MoRu3IrRh (Pm)

This crystal was modelled from MoRu3Rh2 (P3m1; itself made from Ru by substitution) by making a 1 + 1 superlattice of Rh and Ir (11-20) planes.

The geometry is from r2SCAN (our DFT code, 500 eV cutoff) under symmetry constraints. Values from the machine-learned potential PET-MAD-S 1.6 follow a separate relaxation.

Computing times, on virtual CPUs of a shared Intel Xeon (Granite Rapids) server
Method | k-points | One run
r2SCAN (our DFT code) | 11×7×3 | 2.6 min on 4 CPUs
r2SCAN (VASP) | 11×7×3 | not given
r2SCAN+SOC (VASP) | 11×7×3 | not given
PET-MAD-S 1.6 | n/a | 2.3 s on 1 CPU
One run is the wall time to compute the 12-atom cell from scratch, at fixed geometry with those k-points, plus any analysis of its bands, orbitals and charges, which differs between methods.

The density of states is a broadened average over interpolated bands, and can be 20% or more from the value at the Fermi level itself.

Property | r2SCAN | PET-MAD-S 1.6
Formation energy (eV/atom) | 0.013 | −0.001
Volume per atom (Å³) | 14.00 | 14.02
Bulk modulus (GPa) | n/a | 255
Density of states within 0.4 eV of E_F (states/eV per atom) | 0.94 | n/a

It has no band gap in r2SCAN.

At 0 K, PET-MAD-S 1.6 finds no imaginary vibration at the zone centre.

The crystal is monoclinic (Pm). Its primitive cell in POSCAR format:
MoRu3IrRh
1.0
0 0 -2.7273
0.0001 -4.7184 0
-13.0592 0.0003 0
Mo Ru Ir Rh
2 6 2 2
Direct
0 0.0012 0.9187
0.5 0.5018 0.9171
0 0.6661 0.0825
0.5 0.1687 0.0852
0 0.0013 0.5846
0.5 0.4975 0.5835
0 0.6663 0.7443
0.5 0.1639 0.7439
0 0.9995 0.249
0 0.6665 0.4212
0.5 0.5012 0.2505
0.5 0.1659 0.4196